Computed properties of KLaAg2I6 (R3)

KLaAg2I6 was derived from RbLaTl2I6 (R3) by replacing Rb by K, then replacing Tl by Ag.

Method
Structure relaxed by r2SCAN in our DFT code. Also run on that structure: G0W0@r2SCAN (VASP). Relaxed separately: PBEsol (our DFT code).

Computing times, on virtual CPUs of a shared AMD EPYC server
Method | k-points | One run
r2SCAN (our DFT code) | 3×3×3 | 71 s on 1 CPU
PBEsol (our DFT code) | 3×3×3 | 43 s on 1 CPU
r2SCAN+D3(BJ) (VASP) | 3×3×3 | not given
TASK (VASP) | 3×3×3 | not given
r2SCANh (VASP) | 2×2×2 | not given
HSE06 (our DFT code) | 2×2×2 | 74 s on 1 CPU
G0W0@r2SCAN (VASP) | 2×2×2 | not given
One run is the wall time to compute the 10-atom cell from scratch, at fixed geometry with those k-points, plus any analysis of its bands, orbitals and charges, which differs between methods.

A machine-learned potential finds that this structure, once disturbed, distorts and gains at least 33 meV per atom. The G0W0@r2SCAN gap is rough, as its basis and k-mesh aren't fully converged. Spin-orbit coupling is left out of the properties listed below, though the crystal holds I. The formation energy's elemental references include the I2 molecule.

Structure
The crystal is trigonal (R3). Its primitive cell in fractional coordinates:
a, b, c = 8.576, 8.576, 8.576 Å; α, β, γ = 55.41°, 55.41°, 55.41°
K 0.0032 0.0032 0.0032
I 0.2071 0.5543 0.9159
I 0.5543 0.9159 0.2071
I 0.9159 0.2071 0.5543
I 0.4599 0.0621 0.6634
I 0.0621 0.6634 0.4599
I 0.6634 0.4599 0.0621
La 0.4891 0.4891 0.4891
Ag 0.8157 0.8157 0.8157
Ag 0.3064 0.3064 0.3064

Properties
Property | Method and value
Band gap (eV) | r2SCAN gives 2.28, G0W0@r2SCAN gives 3.76, PBEsol gives 1.59
Formation energy (eV/atom) | r2SCAN gives −1.272, PBEsol gives −1.112
Volume per atom (Å³) | r2SCAN gives 39.84, PBEsol gives 37.40
Bulk modulus (GPa) | PBEsol gives 23

In r2SCAN the gap is nearly direct; the valence edge is mainly I p and Ag d.

Stability
At 0 K, r2SCAN finds a vibration that is very soft or unstable, though local-orbital PBEsol in the program SIESTA finds no imaginary vibration at the zone centre.